FeTi2S4 (Fd-3m)

FeTi2S4 was modelled from FeCr2S4 (Fd-3m) by replacing Cr by Ti.

How was it computed?
We optimised the atoms and lattice with plane-wave PBEsol in GPAW, keeping the symmetry. For comparison we relaxed it with the machine-learned potential SevenNet-l3i5.

Computing times, on virtual CPUs of a shared Intel Xeon server
Method | k-points | One run
PBEsol (GPAW) | 6×6×6 | 2.9 min on 8 CPUs
SevenNet-l3i5 | n/a | 1.8 s on 1 CPU
One run is the wall time to compute the 14-atom cell from scratch, at fixed geometry with those k-points, plus any analysis of its bands, orbitals and charges, which differs between methods.

The formation energy's elemental references include the S8 molecule. Bulk FeTi2S4 was computed with parallel spins. At its relaxed geometry under PBEsol, one antiparallel start ends about 25 meV per magnetic atom lower, so the moment, gap and stability given are not the ground state's.

What does the calculation predict?
Property | PBEsol | SevenNet-l3i5
Formation energy (eV/atom) | −1.136 | −1.060
Spin moment per atom (μB) | 0.32 | n/a
Volume per atom (Å³) | 17.22 | 17.89
Bulk modulus (GPa) | n/a | 99

It has no band gap in PBEsol, and the states at the Fermi level are mainly Fe d and Ti d. Local-orbital PBEsol in the program CP2K has no result, as it didn't converge within the allowed steps.

What has been measured?
A sample of this composition has been made, with a cell that fits C2/m (Embaid et al., 2019).

What is known of its stability?
At 0 K, SevenNet-l3i5 finds no imaginary vibration at the zone centre.

Where are the atoms?
The crystal is cubic (Fd-3m). Its primitive cell in extended XYZ format, in Å:
14
Lattice="0 4.9397 4.9397 4.9397 0 4.9397 4.9397 4.9397 0" pbc="T T T"
S 6.142 8.677 6.142
S 6.207 6.207 3.672
S 3.672 3.672 3.672
S 3.672 6.207 6.207
S 8.677 8.677 8.677
S 8.677 6.142 6.142
S 6.207 3.672 6.207
S 6.142 6.142 8.677
Ti 3.705 1.235 3.705
Ti 3.705 3.705 1.235
Ti 1.235 1.235 1.235
Ti 1.235 3.705 3.705
Fe 7.41 7.41 7.41
Fe 4.94 4.94 4.94